Relaxed structures: Mo

Biaxial strain was applied to pure Mo in the (110) plane. Positive strain is tensile. The atoms and the rest of the lattice relaxed, so that the only stress is the imposed one.

Mo (Im-3m), relaxed in vdW-DF-cx (VASP):
{"group": "Im-3m", "cell": {"a": 3.135}, "sites": [["Mo", "2a", 0, 0, 0]]}

Mo (Im-3m), -1.6% biaxial strain in the (110) plane, relaxed in r2SCAN (our DFT code):
{"group": "Fmmm", "cell": {"a": 3.1, "b": 4.384, "c": 4.515}, "sites": [["Mo", "4a", 0, 0, 0]]}

Mo (Im-3m), -1.6% biaxial strain in the (110) plane, relaxed in PBEsol (our DFT code):
{"group": "Fmmm", "cell": {"a": 3.079, "b": 4.355, "c": 4.487}, "sites": [["Mo", "4a", 0, 0, 0]]}

Mo (Im-3m), -1.6% biaxial strain in the (110) plane, relaxed in vdW-DF-cx (VASP):
{"group": "Fmmm", "cell": {"a": 3.085, "b": 4.363, "c": 4.496}, "sites": [["Mo", "4a", 0, 0, 0]]}

Mo (Im-3m), -1.6% biaxial strain in the (110) plane, relaxed in r2SCAN+D3(BJ) (our DFT code):
{"group": "Fmmm", "cell": {"a": 3.087, "b": 4.365, "c": 4.496}, "sites": [["Mo", "4a", 0, 0, 0]]}

Mo (Im-3m), -1.6% biaxial strain in the (110) plane, relaxed in LDA (CP2K):
{"group": "Fmmm", "cell": {"a": 3.065, "b": 4.334, "c": 4.47}, "sites": [["Mo", "4a", 0, 0, 0]]}

Mo (Im-3m), -0.8% biaxial strain in the (110) plane, relaxed in r2SCAN (our DFT code):
{"group": "Fmmm", "cell": {"a": 3.125, "b": 4.42, "c": 4.486}, "sites": [["Mo", "4a", 0, 0, 0]]}

Mo (Im-3m), -0.8% biaxial strain in the (110) plane, relaxed in PBEsol (our DFT code):
{"group": "Fmmm", "cell": {"a": 3.104, "b": 4.39, "c": 4.456}, "sites": [["Mo", "4a", 0, 0, 0]]}

Mo (Im-3m), -0.8% biaxial strain in the (110) plane, relaxed in vdW-DF-cx (VASP):
{"group": "Fmmm", "cell": {"a": 3.11, "b": 4.399, "c": 4.465}, "sites": [["Mo", "4a", 0, 0, 0]]}

Mo (Im-3m), -0.8% biaxial strain in the (110) plane, relaxed in r2SCAN+D3(BJ) (our DFT code):
{"group": "Fmmm", "cell": {"a": 3.112, "b": 4.401, "c": 4.466}, "sites": [["Mo", "4a", 0, 0, 0]]}

Mo (Im-3m), -0.8% biaxial strain in the (110) plane, relaxed in LDA (CP2K):
{"group": "Fmmm", "cell": {"a": 3.09, "b": 4.369, "c": 4.437}, "sites": [["Mo", "4a", 0, 0, 0]]}

Mo (Im-3m), +0.8% biaxial strain in the (110) plane, relaxed in r2SCAN (our DFT code):
{"group": "Fmmm", "cell": {"a": 3.176, "b": 4.425, "c": 4.491}, "sites": [["Mo", "4a", 0, 0, 0]]}

Mo (Im-3m), +0.8% biaxial strain in the (110) plane, relaxed in PBEsol (our DFT code):
{"group": "Fmmm", "cell": {"a": 3.154, "b": 4.396, "c": 4.461}, "sites": [["Mo", "4a", 0, 0, 0]]}

Mo (Im-3m), +0.8% biaxial strain in the (110) plane, relaxed in vdW-DF-cx (VASP):
{"group": "Fmmm", "cell": {"a": 3.161, "b": 4.404, "c": 4.47}, "sites": [["Mo", "4a", 0, 0, 0]]}

Mo (Im-3m), +0.8% biaxial strain in the (110) plane, relaxed in r2SCAN+D3(BJ) (our DFT code):
{"group": "Fmmm", "cell": {"a": 3.162, "b": 4.406, "c": 4.472}, "sites": [["Mo", "4a", 0, 0, 0]]}

Mo (Im-3m), +0.8% biaxial strain in the (110) plane, relaxed in LDA (CP2K):
{"group": "Fmmm", "cell": {"a": 3.139, "b": 4.373, "c": 4.44}, "sites": [["Mo", "4a", 0, 0, 0]]}

Mo (Im-3m), +1.6% biaxial strain in the (110) plane, relaxed in r2SCAN (our DFT code):
{"group": "Fmmm", "cell": {"a": 3.201, "b": 4.395, "c": 4.527}, "sites": [["Mo", "4a", 0, 0, 0]]}

Mo (Im-3m), +1.6% biaxial strain in the (110) plane, relaxed in PBEsol (our DFT code):
{"group": "Fmmm", "cell": {"a": 3.179, "b": 4.365, "c": 4.496}, "sites": [["Mo", "4a", 0, 0, 0]]}

Mo (Im-3m), +1.6% biaxial strain in the (110) plane, relaxed in vdW-DF-cx (VASP):
{"group": "Fmmm", "cell": {"a": 3.186, "b": 4.373, "c": 4.505}, "sites": [["Mo", "4a", 0, 0, 0]]}

Mo (Im-3m), +1.6% biaxial strain in the (110) plane, relaxed in r2SCAN+D3(BJ) (our DFT code):
{"group": "Fmmm", "cell": {"a": 3.187, "b": 4.377, "c": 4.507}, "sites": [["Mo", "4a", 0, 0, 0]]}

Mo (Im-3m), +1.6% biaxial strain in the (110) plane, relaxed in LDA (CP2K):
{"group": "Fmmm", "cell": {"a": 3.164, "b": 4.341, "c": 4.475}, "sites": [["Mo", "4a", 0, 0, 0]]}

Mo (Im-3m), +1.6% biaxial strain in the (110) plane, other dimensions held, relaxed in r2SCAN (our DFT code):
{"group": "Fmmm", "cell": {"a": 3.201, "b": 4.455, "c": 4.527}, "sites": [["Mo", "4a", 0, 0, 0]]}

Mo (Im-3m), +1.6% biaxial strain in the (110) plane, other dimensions held, relaxed in PBEsol (our DFT code):
{"group": "Fmmm", "cell": {"a": 3.179, "b": 4.426, "c": 4.496}, "sites": [["Mo", "4a", 0, 0, 0]]}

Mo (Im-3m), +1.6% biaxial strain in the (110) plane, other dimensions held, relaxed in vdW-DF-cx (VASP):
{"group": "Fmmm", "cell": {"a": 3.186, "b": 4.434, "c": 4.505}, "sites": [["Mo", "4a", 0, 0, 0]]}

Mo (Im-3m), +1.6% biaxial strain in the (110) plane, other dimensions held, relaxed in r2SCAN+D3(BJ) (our DFT code):
{"group": "Fmmm", "cell": {"a": 3.187, "b": 4.436, "c": 4.507}, "sites": [["Mo", "4a", 0, 0, 0]]}

Mo (Im-3m), +1.6% biaxial strain in the (110) plane, other dimensions held, relaxed in LDA (CP2K):
{"group": "Fmmm", "cell": {"a": 3.164, "b": 4.405, "c": 4.475}, "sites": [["Mo", "4a", 0, 0, 0]]}
